Relaxed structures: InGaSb2

Biaxial strain was applied to InGaSb2 in the (0001) plane. Positive strain is tensile. Indices refer to the conventional cell of the ordered crystal (R3m). On the cubic axes of the simpler crystal in which Ga and In aren't told apart, (0001) is of the type {111}. The atoms and the rest of the lattice relaxed, so that the only stress is the imposed one.

InGaSb2 (R3m), -0.75% biaxial strain in the (0001) plane, relaxed in PBE (VASP):
{"group": "R3m", "cell": {"a": 4.512, "c": 22.391}, "sites": [["Ga", "3a", 0, 0, 0.0001], ["In", "3a", 0, 0, 0.5009], ["Sb", "3a", 0, 0, 0.1202], ["Sb", "3a", 0, 0, 0.6288]]}

InGaSb2 (R3m), -1.5% biaxial strain in the (0001) plane, relaxed in PBE (VASP):
{"group": "R3m", "cell": {"a": 4.478, "c": 22.477}, "sites": [["Ga", "3a", 0, 0, 0.0003], ["In", "3a", 0, 0, 0.5012], ["Sb", "3a", 0, 0, 0.1199], ["Sb", "3a", 0, 0, 0.6286]]}

InGaSb2 (R3m), -2.25% biaxial strain in the (0001) plane, relaxed in PBE (VASP):
{"group": "R3m", "cell": {"a": 4.444, "c": 22.566}, "sites": [["Ga", "3a", 0, 0, 0.0005], ["In", "3a", 0, 0, 0.5016], ["Sb", "3a", 0, 0, 0.1195], ["Sb", "3a", 0, 0, 0.6284]]}

InGaSb2 (R3m), -2.25% biaxial strain in the (0001) plane, other dimensions held, relaxed in PBE (VASP):
{"group": "R3m", "cell": {"a": 4.444, "c": 22.306}, "sites": [["Ga", "3a", 0, 0, 0.0002], ["In", "3a", 0, 0, 0.5014], ["Sb", "3a", 0, 0, 0.1197], ["Sb", "3a", 0, 0, 0.6287]]}
